Computed properties of Sn2GeSi9 (Cm)

Sn2GeSi9 was built from GeSi3 (R3m; itself made from Si by substitution) by replacing 66.7% of the Ge by Sn in an ordered pattern.

Structure relaxed by PBEsol in a DFT program. Relaxed separately: the machine-learned potential PET-OMat-S.

Computing times, on virtual CPUs of a shared Intel Xeon (Granite Rapids) server
Method | k-points | One run
PBEsol | 4×4×4 | 68 s on 1 CPU
PET-OMat-S | n/a | under 1 s on 1 CPU
One run is the wall time to compute the 12-atom cell from scratch, at fixed geometry with those k-points, plus any analysis of its bands, orbitals and charges, which differs between methods.

The hardness isn't simulated, but is estimated as 0.151 times the shear modulus, by Teter's empirical rule. In tests on known covalent crystals, that was typically within 20% of the measured hardness, and at times 50% off. It leaves out the hardening of real samples by alloying, dopants and other defects.

The crystal is monoclinic (Cm). Its primitive cell in extended XYZ format, in Å:
12
Lattice="-1.9882 1.1479 6.5128 5.9727 -3.4484 0.0034 5.9734 3.4496 0.0017" pbc="T T T"
Si 0.012 0.006 2.307
Si 3.983 -0.013 2.309
Si 7.961 0.002 2.441
Si 5.971 1.152 1.625
Si 9.945 1.121 1.633
Si 2.012 1.173 1.63
Si 7.951 2.174 5.806
Si 6.076 -1.074 5.806
Si 3.892 2.352 5.787
Sn 0.007 0.014 4.881
Sn 3.974 -0.013 4.882
Ge 7.965 0 4.886

Property | Method and value
Band gap (eV) | PBEsol gives 0.20
Formation energy (eV/atom) | PBEsol gives 0.091, PET-OMat-S gives 0.100
Volume per atom (Å³) | PBEsol gives 22.37, PET-OMat-S gives 22.93
Bulk modulus (GPa) | PBEsol gives 79, PET-OMat-S gives 72
Vickers hardness estimate (GPa) | PBEsol gives 7.7, PET-OMat-S gives 7.0
Shear modulus (GPa) | PBEsol gives 51, PET-OMat-S gives 46

The tight-binding model GFN1-xTB has no result, as it failed a test of convergence.

At 0 K, PBEsol finds no imaginary vibration at the zone centre. In PBEsol it is unstable against its elements.